Relaxed structures: AgAlO2

In AgAlO2, one Al atom in 8 was replaced by Li, As or Se. All runs used one cell of 32 atoms, in which the atoms and the lattice relaxed.

Li substituting for Al in AgAlO2 (Pna21), 1 in 8, spin-polarized, relaxed in r2SCAN:
32
Lattice="-5.4456 0.0767 5.4074 5.3965 0.0024 5.3592 -5.4679 6.9617 0.0737" pbc="T T T"
O -2.103 2.342 2.36
O 0.584 1.197 2.463
Al -3.057 0.905 2.701
Al -0.418 2.612 2.817
Ag -3.183 4.431 2.945
Ag -5.865 5.799 3.079
O 2.568 0.513 4.411
O -2.91 0.587 4.441
O -5.653 2.979 4.36
O -0.346 2.993 4.536
O -0.596 5.876 5.018
Ag -2.721 2.641 5.247
O -3.209 4.696 5.178
Ag 0.336 0.936 5.332
O -6.181 5.915 5.284
Ag 3.14 2.687 5.355
Al 0.29 4.395 5.39
Ag -5.187 1.185 5.526
Li -5.084 4.384 5.507
Al -7.906 6.164 5.51
Al -2.28 6.163 5.47
O 0.118 4.002 7.096
O -8.202 6.483 7.211
O -2.472 6.551 7.184
O -5.226 4.062 7.364
O -2.1 2.244 7.595
O 0.627 1.197 7.705
Ag -5.742 6.067 7.829
Al -0.418 2.598 8.02
Ag -3.075 4.382 7.999
Al -3.15 0.917 8.115
O -3.458 4.754 10.396

Li substituting for Al in AgAlO2 (Pna21), 1 in 8, spin-polarized, relaxed in PBEsol:
32
Lattice="-5.4209 0.1258 5.4386 5.3743 -0.0083 5.3926 -5.4829 6.9049 0.0982" pbc="T T T"
O -2.117 2.363 2.335
O 0.528 1.108 2.478
Al -3.073 0.92 2.711
Al -0.424 2.579 2.837
Ag -3.158 4.397 3
Ag -5.895 5.553 3.162
O 2.562 0.516 4.419
O -5.695 2.998 4.388
O -2.933 0.635 4.462
O -0.378 2.962 4.57
O -0.59 5.882 5.09
Ag -2.73 2.634 5.238
O -3.21 4.662 5.203
O -6.146 5.975 5.215
Ag 0.448 0.987 5.438
Ag 3.065 2.617 5.377
Al 0.274 4.373 5.417
Al -2.289 6.124 5.533
Al -7.862 6.171 5.541
Li -5.077 4.412 5.579
Ag -5.179 1.331 5.655
O 0.108 3.998 7.14
O -8.147 6.457 7.26
O -2.516 6.495 7.252
O -5.161 4.072 7.43
O -2.149 2.29 7.611
O 0.584 1.198 7.75
Ag -5.813 6.015 8.029
Al -3.162 0.93 8.143
Al -0.463 2.593 8.072
Ag -3.068 4.378 8.097
O -3.433 4.733 10.471

As substituting for Al in AgAlO2 (Pna21), 1 in 8, relaxed in r2SCAN:
32
Lattice="-5.632 -0.3042 5.5283 5.2572 0.0396 5.174 -5.2218 6.8579 0.0169" pbc="T T T"
O 0.712 1.32 2.171
Ag -2.946 4.3 2.547
O -2.156 1.946 2.629
Al -0.512 2.492 2.641
Al -3.174 0.568 2.829
Ag -5.471 6.011 2.766
O 2.438 0.604 4.324
O -0.163 2.91 4.303
O -3.075 0.158 4.531
O -5.355 2.823 4.548
O -3.444 4.715 4.698
O -0.675 5.657 4.908
O -6.06 5.375 5.102
Ag 0.101 0.774 5.241
Ag -2.433 2.408 5.332
Ag 3.069 2.522 5.306
Al 0.33 4.262 5.284
Al -2.362 6.009 5.255
Ag -5.321 0.565 5.41
Al -7.793 5.681 5.552
As -4.954 4.096 5.729
O -6.32 3.505 6.97
O 0.02 3.836 6.966
O -2.555 6.173 6.991
O -7.894 6.206 7.213
O 0.416 1.027 7.598
O -2.192 2.13 7.817
Al -0.467 2.504 7.997
Ag -3.446 4.126 7.968
Al -3.233 0.718 8.129
Ag -5.775 5.733 8.161
O -3.62 4.36 10.4

As substituting for Al in AgAlO2 (Pna21), 1 in 8, relaxed in PBEsol:
32
Lattice="-5.6308 -0.3274 5.5264 5.265 0.0322 5.1807 -5.2124 6.7482 -0.0095" pbc="T T T"
O 0.693 1.278 2.147
Ag -3.005 4.294 2.539
O -2.211 1.967 2.598
Al -0.538 2.454 2.625
Ag -5.471 5.936 2.74
Al -3.183 0.549 2.834
O 2.405 0.579 4.343
O -0.171 2.835 4.298
O -5.348 2.73 4.536
O -3.067 0.176 4.554
O -3.341 4.528 4.724
O -0.617 5.593 4.888
O -6.009 5.296 5.049
Ag 0.085 0.753 5.224
Ag 3.1 2.447 5.328
Al 0.377 4.182 5.267
Al -2.318 5.891 5.257
Ag -5.321 0.555 5.382
Ag -2.403 2.345 5.37
Al -7.754 5.561 5.518
As -4.924 4.003 5.732
O -6.321 3.453 6.938
O 0.042 3.773 6.956
O -2.495 6.027 7.006
O -7.874 6.048 7.198
O 0.405 0.949 7.563
O -2.206 2.086 7.816
Ag -3.479 4.033 7.949
Al -0.468 2.435 7.984
Al -3.25 0.671 8.137
Ag -5.77 5.61 8.15
O -3.569 4.227 10.327

Se substituting for Al in AgAlO2 (Pna21), 1 in 8, relaxed in r2SCAN:
32
Lattice="-5.6085 -0.2659 5.5906 5.2618 0.0327 5.2506 -5.2432 6.908 0.0232" pbc="T T T"
O 0.734 1.381 2.177
Ag -2.946 4.315 2.521
O -2.108 1.911 2.556
Al -0.491 2.535 2.68
Ag -5.503 6.11 2.741
Al -3.168 0.571 2.831
O 2.428 0.575 4.338
O -0.189 2.976 4.346
O -2.977 0.125 4.522
O -5.462 2.887 4.61
O -3.49 4.736 4.665
O -0.735 5.68 5.015
O -6.039 5.39 5.17
Al -2.426 6.037 5.289
Ag 0.199 0.869 5.378
Ag -2.351 2.304 5.418
Ag 2.954 2.518 5.427
Al 0.283 4.299 5.383
O -8.881 4.397 5.417
Ag -5.229 0.537 5.51
Se -4.957 4.121 5.724
Al -7.786 5.76 5.655
O -2.739 6.189 7.015
O -6.248 3.647 7.133
O -0.007 3.89 7.078
O -7.843 6.346 7.287
O 0.423 1.085 7.777
O -2.207 2.214 7.931
Al -0.485 2.55 8.086
Al -3.206 0.771 8.221
Ag -3.255 4.271 8.25
Ag -5.75 5.784 8.32

Se substituting for Al in AgAlO2 (Pna21), 1 in 8, relaxed in PBEsol:
32
Lattice="-5.5985 -0.286 5.6026 5.257 0.0466 5.267 -5.211 6.7703 0.0149" pbc="T T T"
O 0.688 1.333 2.165
O -2.182 1.966 2.539
Ag -3.018 4.37 2.554
Al -0.529 2.501 2.682
Al -3.165 0.559 2.843
Ag -5.495 5.987 2.752
O -0.184 2.91 4.35
O 2.376 0.531 4.35
O -2.941 0.168 4.554
O -5.504 2.772 4.612
O -3.298 4.469 4.753
O -0.635 5.632 5.01
O -5.941 5.306 5.158
Al -2.349 5.887 5.313
Ag 0.188 0.861 5.391
O -8.788 4.244 5.374
Al 0.353 4.221 5.383
Ag -5.182 0.544 5.507
Ag -2.347 2.318 5.45
Ag 2.934 2.415 5.469
Al -7.706 5.625 5.646
Se -4.935 3.971 5.771
O -6.24 3.596 7.12
O 0.012 3.824 7.081
O -2.621 6.055 7.057
O -7.795 6.171 7.301
O 0.401 1.009 7.76
O -2.238 2.174 7.933
Al -0.503 2.486 8.087
Al -3.234 0.726 8.241
Ag -3.273 4.199 8.252
Ag -5.71 5.649 8.338
